Relaxed structures: Sr2AgZn

In Sr2AgZn, a fraction x of the Sr atoms was replaced by La. Every composition used one cell of 8 atoms with 4 of these sites, and the atoms and the lattice relaxed.

Sr2AgZn (Pm), relaxed in PBEsol (our DFT code):
{"group": "Pm", "cell": {"a": 4.483, "b": 4.566, "c": 6.313, "beta": 110.77}, "sites": [["Ag", "1a", 0.2965, 0, 0.5931], ["Sr", "1a", 0.9994, 0, 0.999], ["Sr", "1b", 0.7148, 0.5, 0.4294], ["Zn", "1b", 0.419, 0.5, 0.8379]]}

Sr2AgZn (Pm), relaxed in BEEF-vdW (VASP):
{"group": "Pm", "cell": {"a": 4.528, "b": 4.772, "c": 6.523, "beta": 110.27}, "sites": [["Ag", "1a", 0.2903, 0, 0.5804], ["Sr", "1a", 0.9986, 0, 0.9971], ["Sr", "1b", 0.7159, 0.5, 0.4313], ["Zn", "1b", 0.4249, 0.5, 0.8506]]}

Sr2AgZn (Pm), relaxed in r2SCAN (our DFT code):
{"group": "Pm", "cell": {"a": 4.563, "b": 4.636, "c": 6.399, "beta": 110.87}, "sites": [["Ag", "1a", 0.2975, 0, 0.5954], ["Sr", "1a", 0.9989, 0, 0.9979], ["Sr", "1b", 0.7149, 0.5, 0.4298], ["Zn", "1b", 0.4183, 0.5, 0.8363]]}

Sr2AgZn (Pm), relaxed in HSE06 (our DFT code):
{"group": "Pm", "cell": {"a": 4.659, "b": 4.651, "c": 6.513, "beta": 110.89}, "sites": [["Ag", "1a", 0.7031, 0, 0.4055], ["Sr", "1a", 0.001, 0, 0.002], ["Sr", "1b", 0.2851, 0.5, 0.57], ["Zn", "1b", 0.5812, 0.5, 0.1631]]}

Sr3LaAg2Zn2 (Cm), relaxed in BEEF-vdW (VASP):
{"group": "Cm", "cell": {"a": 8.652, "b": 9.72, "c": 6.405, "beta": 109.66}, "sites": [["Ag", "2a", 0.3506, 0, 0.4161], ["Ag", "2a", 0.3608, 0.5, 0.431], ["La", "2a", 0.002, 0, 0.0163], ["Sr", "2a", 0.0021, 0.5, 0.0017], ["Sr", "4b", 0.1425, 0.251, 0.5703], ["Zn", "4b", 0.2849, 0.2511, 0.1378]]}

Sr3LaAg2Zn2 (Cm), relaxed in r2SCAN (our DFT code):
{"group": "Cm", "cell": {"a": 8.731, "b": 9.492, "c": 6.27, "beta": 110.39}, "sites": [["Ag", "2a", 0.3465, 0, 0.4011], ["Ag", "2a", 0.358, 0.5, 0.4186], ["La", "2a", 0.0021, 0, 0.0173], ["Sr", "2a", 0.002, 0.5, 0.0008], ["Sr", "4b", 0.1427, 0.2519, 0.5707], ["Zn", "4b", 0.2881, 0.2516, 0.151]]}

Sr3LaAg2Zn2 (Cm), relaxed in HSE06 (our DFT code):
{"group": "Cm", "cell": {"a": 8.715, "b": 9.677, "c": 6.357, "beta": 110.0}, "sites": [["Ag", "2a", 0.3467, 0, 0.4025], ["Ag", "2a", 0.3577, 0.5, 0.4179], ["La", "2a", 0.0035, 0, 0.0208], ["Sr", "2a", 0.0018, 0.5, 0.0005], ["Sr", "4b", 0.1426, 0.252, 0.5715], ["Zn", "4b", 0.2877, 0.2517, 0.1483]]}

SrLaAgZn (Pm), relaxed in PBEsol (our DFT code):
{"group": "Pm", "cell": {"a": 4.039, "b": 4.754, "c": 6.197, "beta": 108.98}, "sites": [["Ag", "1a", 0.2938, 0, 0.5874], ["La", "1a", 0.9936, 0, 0.9874], ["Sr", "1b", 0.7126, 0.5, 0.4247], ["Zn", "1b", 0.4298, 0.5, 0.8599]]}

SrLaAgZn (Pm), relaxed in HSE06 (our DFT code):
{"group": "Pm", "cell": {"a": 4.065, "b": 4.902, "c": 6.425, "beta": 108.44}, "sites": [["Ag", "1a", 0.2936, 0, 0.5875], ["La", "1a", 0.9922, 0, 0.9842], ["Sr", "1b", 0.7125, 0.5, 0.4252], ["Zn", "1b", 0.4314, 0.5, 0.8626]]}

SrLa3Ag2Zn2 (Cm), relaxed in HSE06 (our DFT code):
{"group": "Cm", "cell": {"a": 7.861, "b": 9.913, "c": 6.521, "beta": 114.16}, "sites": [["Ag", "4b", 0.1185, 0.2509, 0.4287], ["La", "2a", 0.417, 0.5, 0.5696], ["La", "4b", 0.2339, 0.2321, 0.0146], ["Sr", "2a", 0.4146, 0, 0.572], ["Zn", "2a", 0.0636, 0.5, 0.1391], ["Zn", "2a", 0.4704, 0.5, 0.1138]]}

La2AgZn (Pm), relaxed in PBEsol (our DFT code):
{"group": "Pm", "cell": {"a": 3.741, "b": 4.678, "c": 6.236, "beta": 107.36}, "sites": [["Ag", "1a", 0.2927, 0, 0.5851], ["La", "1a", 0.0074, 0, 0.016], ["La", "1b", 0.7067, 0.5, 0.4119], ["Zn", "1b", 0.423, 0.5, 0.8464]]}
